Relaxed structures: URuSi

In URuSi, one U atom in 8 was replaced by Y, La or Lu. All runs used one cell of 24 atoms, in which the atoms and the lattice relaxed.

URuSi (Pnma), relaxed in PBEsol (doubtful: the cells may be in different spin or electronic states, so their differences needn't come from the stated change):
{"group": "Pnma", "cell": {"a": 7.385, "b": 3.767, "c": 6.989}, "sites": [["Ru", "4c", 0.1282, 0.25, 0.4199], ["Si", "4c", 0.2007, 0.75, 0.6198], ["U", "4c", 0.003, 0.75, 0.1416]]}

URuSi (Pnma), relaxed in r2SCAN (doubtful: the cells may be in different spin or electronic states, so their differences needn't come from the stated change):
{"group": "Pnma", "cell": {"a": 7.425, "b": 3.808, "c": 7.009}, "sites": [["Ru", "4c", 0.1287, 0.25, 0.4183], ["Si", "4c", 0.1998, 0.75, 0.6174], ["U", "4c", 0.003, 0.75, 0.1434]]}

Y substituting for U in URuSi (Pnma), 1 in 8, spin-polarized, relaxed in PBEsol (doubtful: the cells may be in different spin or electronic states, so their differences needn't come from the stated change):
24
Lattice="0 8.1591 0 0.0178 -4.0796 -6.6476 -7.3162 4.0796 0.0187" pbc="T T T"
Ru -2.736 1.02 -6.202
Ru -2.672 5.099 -6.249
Si -5.17 1.02 -5.922
Si -4.977 5.099 -5.803
U -7.208 3.346 -5.586
U -7.208 6.853 -5.586
U -3.597 2.886 -4.277
U -3.597 7.313 -4.277
Si -1.446 5.099 -4.213
Si -1.453 1.02 -3.988
Ru -6.392 9.179 -3.871
Ru -6.249 5.099 -3.693
Ru -0.991 -1.065 -2.915
Ru -0.991 3.105 -2.915
Si -5.891 2.988 -2.53
Si -5.891 7.211 -2.53
U -3.717 1.02 -2.326
U -3.714 5.099 -2.293
Y -0.083 1.02 -1.058
U 0.002 5.099 -0.908
Si -2.171 3.07 -0.76
Si -2.171 7.129 -0.76
Ru -4.628 3.047 -0.442
Ru -4.628 7.152 -0.442

La substituting for U in URuSi (Pnma), 1 in 8, spin-polarized, relaxed in PBEsol (doubtful: the cells may be in different spin or electronic states, so their differences needn't come from the stated change):
24
Lattice="0 8.1995 0 0.0029 -4.0997 -6.6003 -7.4081 4.0997 0.0013" pbc="T T T"
Ru -2.732 5.125 -6.254
Ru -2.787 1.025 -6.007
Si -5.149 5.125 -5.94
Si -5.122 1.025 -5.738
U -7.352 3.394 -5.596
U -7.352 6.855 -5.596
U -3.623 3.306 -4.273
U -3.623 6.944 -4.273
Si -1.358 5.125 -4.2
Si -1.567 1.025 -3.926
Ru -6.462 5.125 -3.754
Ru -6.414 9.224 -3.765
Ru -0.985 -1.088 -2.889
Ru -0.985 3.138 -2.889
Si -5.943 3.069 -2.556
Si -5.943 7.18 -2.556
U -3.701 5.125 -2.36
U -3.847 1.025 -2.304
U -0.054 5.125 -0.983
La -0.046 1.025 -0.915
Si -2.246 3.169 -0.751
Si -2.246 7.08 -0.751
Ru -4.663 3.078 -0.455
Ru -4.663 7.172 -0.455

Lu substituting for U in URuSi (Pnma), 1 in 8, spin-polarized, relaxed in PBEsol (doubtful: the cells may be in different spin or electronic states, so their differences needn't come from the stated change):
24
Lattice="0 8.1302 0 0.013 -4.0651 -6.6786 -7.2748 4.0651 0.0137" pbc="T T T"
Ru -2.638 5.081 -6.288
Ru -2.733 1.016 -6.226
Si -5.195 1.016 -5.973
Si -4.945 5.081 -5.819
U -7.173 3.312 -5.626
U -7.173 6.85 -5.626
U -3.585 2.856 -4.308
U -3.585 7.307 -4.308
Si -1.446 5.081 -4.23
Si -1.432 1.016 -4.014
Ru -6.347 9.147 -3.862
Ru -6.206 5.081 -3.711
Ru -0.993 -1.058 -2.923
Ru -0.993 3.09 -2.923
Si -5.86 2.991 -2.53
Si -5.86 7.172 -2.53
U -3.695 1.016 -2.344
U -3.694 5.081 -2.295
Lu -0.1 1.016 -1.122
U -7.266 9.147 -0.886
Si -2.146 3.054 -0.768
Si -2.146 7.109 -0.768
Ru -4.603 3.034 -0.443
Ru -4.603 7.129 -0.443
